Relaxed structures: WAlC2

In WAlC2, every W atom was replaced by Ti or V. Each began in the structure of WAlC2, and the atoms and the lattice relaxed within its symmetry.

WAlC2 (P3m1), relaxed in optB88-vdW (VASP):
{"group": "P3m1", "cell": {"a": 3.317, "c": 5.372}, "sites": [["Al", "1a", 0, 0, 0.885], ["C", "1a", 0, 0, 0.4984], ["C", "1c", "2/3", "1/3", 0.0021], ["W", "1c", "2/3", "1/3", 0.3646]]}

WAlC2 (P3m1), relaxed in LAK (VASP):
{"group": "P3m1", "cell": {"a": 3.325, "c": 5.354}, "sites": [["Al", "1a", 0, 0, 0.8864], ["C", "1a", 0, 0, 0.4989], ["C", "1c", "2/3", "1/3", 0.0009], ["W", "1c", "2/3", "1/3", 0.3638]]}

WAlC2 (P3m1), relaxed in TM (VASP):
{"group": "P3m1", "cell": {"a": 3.286, "c": 5.332}, "sites": [["Al", "1a", 0, 0, 0.8852], ["C", "1a", 0, 0, 0.4998], ["C", "1c", "2/3", "1/3", 0.0016], ["W", "1c", "2/3", "1/3", 0.3634]]}

WAlC2 (P3m1), relaxed in HSE06 (our DFT code):
{"group": "P3m1", "cell": {"a": 3.3, "c": 5.312}, "sites": [["Al", "1a", 0, 0, 0.8861], ["C", "1a", 0, 0, 0.495], ["C", "1c", "2/3", "1/3", 0.0041], ["W", "1c", "2/3", "1/3", 0.3648]]}

TiAlC2 (P-6m2), relaxed in PBEsol (our DFT code):
{"group": "P-6m2", "cell": {"a": 3.542, "c": 4.269}, "sites": [["Al", "1f", "2/3", "1/3", 0.5], ["C", "1d", "1/3", "2/3", 0.5], ["C", "1e", "2/3", "1/3", 0], ["Ti", "1c", "1/3", "2/3", 0]]}

TiAlC2 (P-6m2), relaxed in optB88-vdW (VASP):
{"group": "P-6m2", "cell": {"a": 3.557, "c": 4.323}, "sites": [["Al", "1f", "2/3", "1/3", 0.5], ["C", "1d", "1/3", "2/3", 0.5], ["C", "1e", "2/3", "1/3", 0], ["Ti", "1c", "1/3", "2/3", 0]]}

TiAlC2 (P-6m2), relaxed in LAK (VASP):
{"group": "P-6m2", "cell": {"a": 3.577, "c": 4.313}, "sites": [["Al", "1f", "2/3", "1/3", 0.5], ["C", "1d", "1/3", "2/3", 0.5], ["C", "1e", "2/3", "1/3", 0], ["Ti", "1c", "1/3", "2/3", 0]]}

TiAlC2 (P-6m2), relaxed in HSE06 (our DFT code):
{"group": "P-6m2", "cell": {"a": 3.548, "c": 4.279}, "sites": [["Al", "1f", "2/3", "1/3", 0.5], ["C", "1d", "1/3", "2/3", 0.5], ["C", "1e", "2/3", "1/3", 0], ["Ti", "1c", "1/3", "2/3", 0]]}

VAlC2 (P3m1), relaxed in r2SCAN (our DFT code):
{"group": "P3m1", "cell": {"a": 3.428, "c": 4.28}, "sites": [["Al", "1a", 0, 0, 0.9374], ["C", "1a", 0, 0, 0.4483], ["C", "1c", "2/3", "1/3", 0.9578], ["V", "1c", "2/3", "1/3", 0.4065]]}

VAlC2 (P3m1), relaxed in PBEsol (our DFT code):
{"group": "P3m1", "cell": {"a": 3.434, "c": 4.192}, "sites": [["Al", "1a", 0, 0, 0.9397], ["C", "1a", 0, 0, 0.4441], ["C", "1c", "2/3", "1/3", 0.9472], ["V", "1c", "2/3", "1/3", 0.4189]]}

VAlC2 (P3m1), relaxed in optB88-vdW (VASP):
{"group": "P3m1", "cell": {"a": 3.435, "c": 4.327}, "sites": [["Al", "1a", 0, 0, 0.9368], ["C", "1a", 0, 0, 0.4493], ["C", "1c", "2/3", "1/3", 0.9572], ["V", "1c", "2/3", "1/3", 0.4067]]}

VAlC2 (P3m1), relaxed in LAK (VASP):
{"group": "P3m1", "cell": {"a": 3.455, "c": 4.279}, "sites": [["Al", "1a", 0, 0, 0.9386], ["C", "1a", 0, 0, 0.4486], ["C", "1c", "2/3", "1/3", 0.9545], ["V", "1c", "2/3", "1/3", 0.4082]]}

VAlC2 (P3m1), relaxed in TM (VASP):
{"group": "P3m1", "cell": {"a": 3.434, "c": 4.217}, "sites": [["Al", "1a", 0, 0, 0.9402], ["C", "1a", 0, 0, 0.4465], ["C", "1c", "2/3", "1/3", 0.9489], ["V", "1c", "2/3", "1/3", 0.4144]]}

VAlC2 (P3m1), relaxed in HSE06 (our DFT code) (doubtful: it relaxed to a cell whose proportions differ from the given one's by over 8%):
{"group": "P3m1", "cell": {"a": 3.325, "c": 4.765}, "sites": [["Al", "1a", 0, 0, 0.9067], ["C", "1a", 0, 0, 0.466], ["C", "1c", "2/3", "1/3", 0.9996], ["V", "1c", "2/3", "1/3", 0.3777]]}

TiAlC2 (P3m1), held on the lattice of WAlC2, spin-polarized, relaxed in r2SCAN (our DFT code):
{"group": "P3m1", "cell": {"a": 3.306, "c": 5.323}, "sites": [["Al", "1a", 0, 0, 0.8837], ["C", "1a", 0, 0, 0.4987], ["C", "1c", "2/3", "1/3", 0.9914], ["Ti", "1c", "2/3", "1/3", 0.3762]]}

TiAlC2 (P3m1), held on the lattice of WAlC2, spin-polarized, relaxed in PBEsol (our DFT code):
{"group": "P3m1", "cell": {"a": 3.294, "c": 5.324}, "sites": [["Al", "1a", 0, 0, 0.882], ["C", "1a", 0, 0, 0.4982], ["C", "1c", "2/3", "1/3", 0.9948], ["Ti", "1c", "2/3", "1/3", 0.375]]}

TiAlC2 (P3m1), held on the lattice of WAlC2, spin-polarized, relaxed in optB88-vdW (VASP) (doubtful):
{"group": "P3m1", "cell": {"a": 3.317, "c": 5.372}, "sites": [["Al", "1a", 0, 0, 0.8814], ["C", "1a", 0, 0, 0.4998], ["C", "1c", "2/3", "1/3", 0.9946], ["Ti", "1c", "2/3", "1/3", 0.3741]]}

TiAlC2 (P3m1), held on the lattice of WAlC2, spin-polarized, relaxed in LAK (VASP):
{"group": "P3m1", "cell": {"a": 3.325, "c": 5.355}, "sites": [["Al", "1a", 0, 0, 0.8872], ["C", "1a", 0, 0, 0.5008], ["C", "1c", "2/3", "1/3", 0.9867], ["Ti", "1c", "2/3", "1/3", 0.3754]]}

TiAlC2 (P3m1), held on the lattice of WAlC2, spin-polarized, relaxed in HSE06 (our DFT code):
{"group": "P3m1", "cell": {"a": 3.3, "c": 5.311}, "sites": [["Al", "1a", 0, 0, 0.8939], ["C", "1a", 0, 0, 0.4968], ["C", "1c", "2/3", "1/3", 0.9859], ["Ti", "1c", "2/3", "1/3", 0.3733]]}
